Relaxed structures: CsMo3S3

Films of CsMo3S3 were cut with (0001) or (10-10) faces. Each has the bulk's composition, and bare surfaces. The in-plane lattice was held at the bulk's, and all atoms relaxed.

The (10-10) surface of CsMo3S3 (P63/m), 8.0 Å film, relaxed in r2SCAN (our DFT code):
14
Lattice="9.4173 0 0 0 4.4285 0 0 0 18.3341" pbc="T T F"
S 5.806 1.107 6.513
Cs 0.01 1.107 6.653
S 2.928 3.321 6.888
Mo 5.286 3.321 7.744
Mo 3.783 1.107 7.957
S 7.565 3.321 8.755
Mo 6.21 1.107 8.968
Mo 3.207 3.321 9.366
S 1.852 1.107 9.579
Mo 5.634 3.321 10.377
Mo 4.131 1.107 10.59
S 6.49 1.107 11.446
Cs 9.407 3.321 11.681
S 3.611 3.321 11.821

The (10-10) surface of CsMo3S3 (P63/m), 8.0 Å film, relaxed in PBEsol (GPAW):
14
Lattice="9.2322 0 0 0 4.4027 0 0 0 18.3341" pbc="T T F"
S 5.698 1.101 6.544
Cs 0.01 1.101 6.699
S 2.86 3.302 6.916
Mo 5.196 3.302 7.738
Mo 3.687 1.101 7.952
S 7.431 3.302 8.758
Mo 6.124 1.101 8.968
Mo 3.108 3.302 9.366
S 1.801 1.101 9.576
Mo 5.546 3.302 10.382
Mo 4.036 1.101 10.596
S 6.372 1.101 11.419
Cs 9.222 3.302 11.635
S 3.534 3.302 11.79
